Trigonal MnPtTe from first principles

This crystal was derived from MnPdTe (F-43m) by replacing Pd by Pt.

Method
We optimised the atoms and lattice with plane-wave PBEsol in VASP, keeping the symmetry. We then ran r2SCAN (GPAW) and OFR2 (VASP) on the result. For comparison we relaxed it with the machine-learned potential SevenNet-0.

Computing times, on virtual CPUs of a shared Intel Xeon server
Method | k-points | One run
PBEsol (VASP) | 9×9×9 | not given
r2SCAN (GPAW) | 9×9×9 | 17 min on 8 CPUs
OFR2 (VASP) | 9×9×9 | not given
HSE06 (VASP) | 5×5×5 | not given
SevenNet-0 | n/a | under 1 s on 1 CPU
PBEsol+DMFT (w2dynamics) | 12×12×12 | not given
One run is the wall time to compute the 6-atom cell from scratch, at fixed geometry with those k-points, plus any analysis of its bands, orbitals and charges, which differs between methods. DMFT's k-points and times are for primitive cells, which can have fewer atoms, and one run covers its bands and all the iterations of its loop.

To within 0.02 Å, the relaxed crystal has the higher symmetry F-43m. In a test of crystals so near a higher symmetry, about one in twenty had stopped over 1 meV per atom short of its minimum. The formation energy's elemental references include antiferromagnetic fcc Mn. OFR2 is an orbital-free form of r2SCAN, made for metals, which takes the density's Laplacian in place of the kinetic energy density. The density of states is a broadened average over interpolated bands, and can be 20% or more from the value at the Fermi level itself. Bulk MnPtTe was computed with one antiparallel order, which can lower its symmetry. At its relaxed geometry under PBEsol, the parallel order ends about 30 meV per magnetic atom higher, and no other order was tried.

Structure
The crystal is trigonal (R3m). Its 6-atom cell in extended XYZ format, in Å:
6
Lattice="-3.1177 0 -3.1177 3.1177 -3.1177 0 -6.2406 -3.1229 3.1229" pbc="T T T"
Mn -3.123 -6.241 3.123
Mn -3.12 -3.12 0.002
Pt -1.558 -4.675 1.558
Pt -1.555 -1.555 -1.563
Te -6.244 -3.126 0.008
Te -0.006 -3.124 0.006

Properties
Property | Method and value
Formation energy (eV/atom) | PBEsol gives −0.124, SevenNet-0 gives −0.234
Volume per atom (Å³) | PBEsol gives 20.23, SevenNet-0 gives 20.89
Bulk modulus (GPa) | SevenNet-0 gives 97
Density of states within 0.4 eV of E_F (states/eV per atom) | PBEsol gives 0.33, r2SCAN gives 0.17, OFR2 gives 0.23

It has no band gap in PBEsol. Dynamical mean-field theory (PBEsol+DMFT in w2dynamics; U = 6 eV and J = 0.76 eV on Mn d; a static U of 2 eV on Te p) describes the paramagnet at 600 K. Such results depend on U and J, and some true Mott insulators stay metals. The paramagnet is a metal whose carriers scatter off the localised d electrons of Mn, so no mass enhancement is given. It has unscreened d moments of up to 4.7 μB.

Stability
At 0 K, SevenNet-0 finds no imaginary vibration in a supercell of 24 atoms.